Relaxed structures: ZnO

In ZnO, one Zn atom in 18 was replaced by Ca, Sc or Zr. All runs used one cell of 36 atoms, in which the atoms and the lattice relaxed.

Ca substituting for Zn in ZnO (P63mc), 1 in 18, relaxed in r2SCAN (VASP):
{"group": "R3m", "cell": {"a": 9.804, "c": 15.755}, "sites": [["Ca", "3a", 0, 0, 0.1117], ["O", "3a", 0, 0, 0.3162], ["O", "3a", 0, 0, 0.6514], ["O", "3a", 0, 0, 0.9708], ["O", "9b", 0.0891, 0.5445, 0.8235], ["O", "9b", 0.1092, 0.5546, 0.4815], ["O", "9b", 0.1103, 0.2206, 0.4853], ["O", "18c", 0.0026, 0.3356, 0.6521], ["Zn", "3a", 0, 0, 0.4446], ["Zn", "3a", 0, 0, 0.7784], ["Zn", "9b", 0.1066, 0.5533, 0.9477], ["Zn", "9b", 0.1087, 0.5543, 0.6074], ["Zn", "9b", 0.111, 0.2219, 0.6118], ["Zn", "18c", 0.0018, 0.3375, 0.1115]]}

Ca substituting for Zn in ZnO (P63mc), 1 in 18, relaxed in PBEsol (VASP):
{"group": "R3m", "cell": {"a": 9.787, "c": 15.757}, "sites": [["Ca", "3a", 0, 0, 0.1112], ["O", "3a", 0, 0, 0.3164], ["O", "3a", 0, 0, 0.6515], ["O", "3a", 0, 0, 0.9711], ["O", "9b", 0.0903, 0.5451, 0.8234], ["O", "9b", 0.1092, 0.5546, 0.4816], ["O", "9b", 0.1103, 0.2206, 0.4854], ["O", "18c", 0.0026, 0.3355, 0.6522], ["Zn", "3a", 0, 0, 0.4443], ["Zn", "3a", 0, 0, 0.7783], ["Zn", "9b", 0.1066, 0.5533, 0.9476], ["Zn", "9b", 0.1085, 0.5542, 0.6073], ["Zn", "9b", 0.1109, 0.2219, 0.6117], ["Zn", "18c", 0.002, 0.3375, 0.1115]]}

Sc substituting for Zn in ZnO (P63mc), 1 in 18, relaxed in r2SCAN (VASP):
{"group": "R3m", "cell": {"a": 9.787, "c": 15.765}, "sites": [["O", "3a", 0, 0, 0.3144], ["O", "3a", 0, 0, 0.6518], ["O", "3a", 0, 0, 0.9861], ["O", "9b", 0.1088, 0.5544, 0.8185], ["O", "9b", 0.1102, 0.2204, 0.4848], ["O", "9b", 0.1105, 0.5552, 0.4843], ["O", "18c", 0.0015, 0.3343, 0.6516], ["Sc", "3a", 0, 0, 0.1132], ["Zn", "3a", 0, 0, 0.4427], ["Zn", "3a", 0, 0, 0.7777], ["Zn", "9b", 0.1071, 0.5536, 0.9473], ["Zn", "9b", 0.1081, 0.554, 0.6093], ["Zn", "9b", 0.1104, 0.2207, 0.6114], ["Zn", "18c", 0.0045, 0.3336, 0.4441]]}

Sc substituting for Zn in ZnO (P63mc), 1 in 18, relaxed in PBEsol (VASP):
{"group": "R3m", "cell": {"a": 9.768, "c": 15.761}, "sites": [["O", "3a", 0, 0, 0.3143], ["O", "3a", 0, 0, 0.6515], ["O", "3a", 0, 0, 0.9867], ["O", "9b", 0.1092, 0.5546, 0.8185], ["O", "9b", 0.1102, 0.2205, 0.4845], ["O", "9b", 0.111, 0.5555, 0.4847], ["O", "18c", 0.0017, 0.3342, 0.6517], ["Sc", "3a", 0, 0, 0.1133], ["Zn", "3a", 0, 0, 0.442], ["Zn", "3a", 0, 0, 0.7771], ["Zn", "9b", 0.107, 0.5535, 0.9472], ["Zn", "9b", 0.1084, 0.5542, 0.6097], ["Zn", "9b", 0.1104, 0.2208, 0.6108], ["Zn", "18c", 0.0045, 0.3343, 0.4441]]}

Zr substituting for Zn in ZnO (P63mc), 1 in 18, relaxed in r2SCAN (VASP):
{"group": "R3m", "cell": {"a": 9.85, "c": 15.818}, "sites": [["O", "3a", 0, 0, 0.3079], ["O", "3a", 0, 0, 0.652], ["O", "3a", 0, 0, 0.9916], ["O", "9b", 0.1085, 0.5543, 0.818], ["O", "9b", 0.1093, 0.2186, 0.4833], ["O", "9b", 0.1111, 0.5555, 0.4853], ["O", "18c", 0.0031, 0.3342, 0.6515], ["Zn", "3a", 0, 0, 0.4392], ["Zn", "3a", 0, 0, 0.7774], ["Zn", "9b", 0.1033, 0.5517, 0.9504], ["Zn", "9b", 0.1046, 0.5523, 0.6095], ["Zn", "9b", 0.1094, 0.2188, 0.6101], ["Zn", "18c", 0.0099, 0.3369, 0.4436], ["Zr", "3a", 0, 0, 0.1177]]}

Zr substituting for Zn in ZnO (P63mc), 1 in 18, relaxed in PBEsol (VASP):
{"group": "R3m", "cell": {"a": 9.824, "c": 15.831}, "sites": [["O", "3a", 0, 0, 0.3096], ["O", "3a", 0, 0, 0.6518], ["O", "3a", 0, 0, 0.9911], ["O", "9b", 0.1089, 0.5545, 0.8181], ["O", "9b", 0.1094, 0.2189, 0.4837], ["O", "9b", 0.111, 0.222, 0.8187], ["O", "18c", 0.0029, 0.3343, 0.6517], ["Zn", "3a", 0, 0, 0.4397], ["Zn", "3a", 0, 0, 0.7768], ["Zn", "9b", 0.1041, 0.5521, 0.95], ["Zn", "9b", 0.1047, 0.5524, 0.6093], ["Zn", "9b", 0.1097, 0.2194, 0.6101], ["Zn", "18c", 0.0098, 0.3368, 0.4434], ["Zr", "3a", 0, 0, 0.1167]]}

Zr substituting for Zn in ZnO (P63mc), 1 in 18, relaxed in LDA (SIESTA):
{"group": "R3m", "cell": {"a": 9.746, "c": 15.38}, "sites": [["O", "3a", 0, 0, 0.2964], ["O", "3a", 0, 0, 0.6505], ["O", "3a", 0, 0, 0.9975], ["O", "9b", 0.1022, 0.5511, 0.8177], ["O", "9b", 0.1083, 0.2166, 0.4803], ["O", "9b", 0.1103, 0.2205, 0.8196], ["O", "18c", 0.005, 0.3343, 0.6508], ["Zn", "3a", 0, 0, 0.4341], ["Zn", "3a", 0, 0, 0.7773], ["Zn", "9b", 0.0982, 0.5491, 0.9512], ["Zn", "9b", 0.1092, 0.2184, 0.6088], ["Zn", "9b", 0.1093, 0.5546, 0.6126], ["Zn", "18c", 0.0105, 0.3384, 0.4445], ["Zr", "3a", 0, 0, 0.1279]]}
